Relaxed structures: Si6C5Ge

In Si6C5Ge, one Si atom in 24 (site 3 of 4) was replaced by Al or In. All runs used one cell of 48 atoms, in which the atoms and the lattice relaxed.

Si6C5Ge (Pmm2), relaxed in PBEsol (VASP):
{"group": "Pmm2", "cell": {"a": 3.106, "b": 9.869, "c": 4.537}, "sites": [["C", "1c", 0.5, 0, 0.5082], ["C", "2g", 0, 0.1521, 0.0055], ["C", "2h", 0.5, 0.3097, 0.5037], ["Ge", "1b", 0, 0.5, 0.0153], ["Si", "1a", 0, 0, 0.2609], ["Si", "1d", 0.5, 0.5, 0.6337], ["Si", "2g", 0, 0.2979, 0.2693], ["Si", "2h", 0.5, 0.1565, 0.7626]]}

Al substituting for Si (site 3 of 4) in Si6C5Ge (Pmm2), 1 in 24, relaxed in PBEsol (VASP):
{"group": "Amm2", "cell": {"a": 9.801, "b": 12.502, "c": 9.152}, "sites": [["Al", "2a", 0, 0, 0.8692], ["C", "4c", 0.1525, 0, 0.4981], ["C", "4c", 0.16, 0, 0.0047], ["C", "4d", 0, 0.1242, 0.2472], ["C", "4d", 0, 0.1308, 0.74], ["C", "8f", 0.1535, 0.2489, 0.9963], ["C", "8f", 0.3114, 0.1247, 0.7482], ["C", "8f", 0.3124, 0.1257, 0.2513], ["Ge", "2b", 0.5, 0, 0.4928], ["Ge", "2b", 0.5, 0, 0.9899], ["Ge", "4e", 0.5, 0.2481, 0.9949], ["Si", "2a", 0, 0, 0.3698], ["Si", "4c", 0.2968, 0, 0.8663], ["Si", "4c", 0.2979, 0, 0.3664], ["Si", "4d", 0, 0.2496, 0.8678], ["Si", "4e", 0.5, 0.1228, 0.1796], ["Si", "4e", 0.5, 0.1245, 0.6778], ["Si", "8f", 0.1557, 0.1264, 0.6176], ["Si", "8f", 0.1581, 0.1242, 0.1191], ["Si", "8f", 0.299, 0.2488, 0.8657]]}

In substituting for Si (site 3 of 4) in Si6C5Ge (Pmm2), 1 in 24, relaxed in PBEsol (VASP):
{"group": "Amm2", "cell": {"a": 9.829, "b": 12.566, "c": 9.2}, "sites": [["C", "4c", 0.1524, 0, 0.4983], ["C", "4c", 0.1726, 0, 0.0134], ["C", "4d", 0, 0.1229, 0.2472], ["C", "4d", 0, 0.1401, 0.7305], ["C", "8f", 0.1544, 0.2476, 0.9944], ["C", "8f", 0.3116, 0.1244, 0.7473], ["C", "8f", 0.3136, 0.1264, 0.2543], ["Ge", "2b", 0.5, 0, 0.4928], ["Ge", "2b", 0.5, 0, 0.9908], ["Ge", "4e", 0.5, 0.2458, 0.9967], ["In", "2a", 0, 0, 0.8677], ["Si", "2a", 0, 0, 0.3698], ["Si", "4c", 0.2981, 0, 0.3675], ["Si", "4c", 0.3, 0, 0.8661], ["Si", "4d", 0, 0.2484, 0.3665], ["Si", "4e", 0.5, 0.1218, 0.1813], ["Si", "4e", 0.5, 0.1245, 0.6756], ["Si", "8f", 0.157, 0.1281, 0.6147], ["Si", "8f", 0.1603, 0.1248, 0.1216], ["Si", "8f", 0.3004, 0.2474, 0.8658]]}
